Relaxed structures: CoCuO3

In CoCuO3, every Co atom was replaced by Rh or Ir. Each began in the structure of CoCuO3, and the atoms and the lattice relaxed within its symmetry.

CoCuO3 (C2/m), unstable to distortion according to a learned potential, relaxed in PBEsol (VASP):
{"group": "C2/m", "cell": {"a": 4.886, "b": 8.316, "c": 5.229, "beta": 116.72}, "sites": [["Co", "4g", 0, 0.3296, 0], ["Cu", "4i", 0.1907, 0, 0.3668], ["O", "4i", 0.2386, 0.5, 0.2302], ["O", "8j", 0.2119, 0.3164, 0.7862]]}

RhCuO3 (C2/m), relaxed in PBEsol (VASP):
{"group": "C2/m", "cell": {"a": 5.206, "b": 8.804, "c": 5.231, "beta": 115.81}, "sites": [["Cu", "4i", 0.1743, 0, 0.3542], ["O", "4i", 0.2453, 0.5, 0.2397], ["O", "8j", 0.2224, 0.3209, 0.7795], ["Rh", "4g", 0, 0.3316, 0]]}

IrCuO3 (C2/m), relaxed in PBEsol (VASP):
{"group": "C2/m", "cell": {"a": 5.315, "b": 8.338, "c": 5.645, "beta": 116.36}, "sites": [["Cu", "4i", 0.1997, 0, 0.3799], ["Ir", "4g", 0, 0.343, 0], ["O", "4i", 0.2292, 0, 0.7363], ["O", "8j", 0.229, 0.3247, 0.8004]]}

RhCuO3 (C2/m), held on the lattice of CoCuO3, relaxed in r2SCAN (VASP):
{"group": "C2/m", "cell": {"a": 4.9, "b": 8.301, "c": 5.272, "beta": 116.84}, "sites": [["Cu", "4i", 0.2076, 0, 0.3867], ["O", "4i", 0.2305, 0, 0.7576], ["O", "8j", 0.2036, 0.3198, 0.7608], ["Rh", "4g", 0, 0.331, 0]]}

RhCuO3 (C2/m), held on the lattice of CoCuO3, relaxed in PBEsol (VASP):
{"group": "C2/m", "cell": {"a": 4.887, "b": 8.314, "c": 5.229, "beta": 116.69}, "sites": [["Cu", "4i", 0.2064, 0, 0.3842], ["O", "4i", 0.2321, 0, 0.7587], ["O", "8j", 0.2039, 0.3188, 0.76], ["Rh", "4g", 0, 0.3313, 0]]}
